CaLaAgSeTe2 (Cmcm)

This crystal was built from SrLaAgSeTe2 (Cmcm) by replacing Sr by Ca.

Method
We optimised the atoms and lattice with plane-wave HSE06 in our DFT code, keeping the symmetry. For comparison we relaxed it with r2SCAN (our DFT code), the hybrid HISS+SOC (our DFT code) and the machine-learned potential PET-OMat-S.

Computing times, on virtual CPUs of a shared AMD EPYC server
Method | k-points | One run
HSE06 (our DFT code) | 5×5×2 | 90 s on 4 CPUs
r2SCAN (our DFT code) | 6×6×2 | 2.3 min on 1 CPU
TM (VASP) | 6×6×2 | not given
HISS+SOC (our DFT code) | 5×5×2 | 4.8 min on 16 CPUs
PET-OMat-S | n/a | under 1 s on 1 CPU
One run is the wall time to compute the 12-atom cell from scratch, at fixed geometry with those k-points, plus any analysis of its bands, orbitals and charges, which differs between methods. Semilocal runs correct the energies, forces and stresses of HSE06 (our DFT code) and HISS+SOC (our DFT code) for a coarse k-mesh, and a single run's time leaves them out.

HISS is a doubly range-separated hybrid on PBE, with exact exchange only at middle range. The HSE06 k-mesh is coarse, which can put its gap about 0.05 eV off.

Structure
Orthorhombic, Cmcm (No. 63), with a = 4.401 Å, b = 14.353 Å, c = 11.215 Å
Se 4c (0, 0.0912, 3/4)
Ca 4c (0, 0.2614, 1/4)
Ag 4c (0, 0.5193, 1/4)
Te 8f (0, 0.6529, 0.0697)
La 4a (0, 0, 0)

Stability
At 0 K, HSE06 finds no imaginary vibration at the zone centre.

Properties
Property | Method and value
Band gap (eV) | HSE06 gives 1.51, r2SCAN gives 1.27, HISS+SOC gives 1.57
Formation energy (eV/atom) | HSE06 gives −1.486, r2SCAN gives −1.506, PET-OMat-S gives −1.308
Volume per atom (Å³) | HSE06 gives 29.51, r2SCAN gives 29.66, HISS+SOC gives 29.66, PET-OMat-S gives 29.67
Bulk modulus (GPa) | PET-OMat-S gives 41
Harmonic-mean electron mass (m_e) | r2SCAN gives 0.909, HISS+SOC gives 0.640
Harmonic-mean hole mass (m_e) | r2SCAN gives 0.54, HISS+SOC gives 0.41
Shear modulus (GPa) | PET-OMat-S gives 17
Debye temperature from elasticity (K) | PET-OMat-S gives 185
Highest TO phonon at Γ (cm⁻¹) | HSE06 gives 161, r2SCAN gives 160, PET-OMat-S gives 156

In HSE06 the gap is indirect. PBEsol in our DFT code disagrees on the band gap, giving 0.85 eV.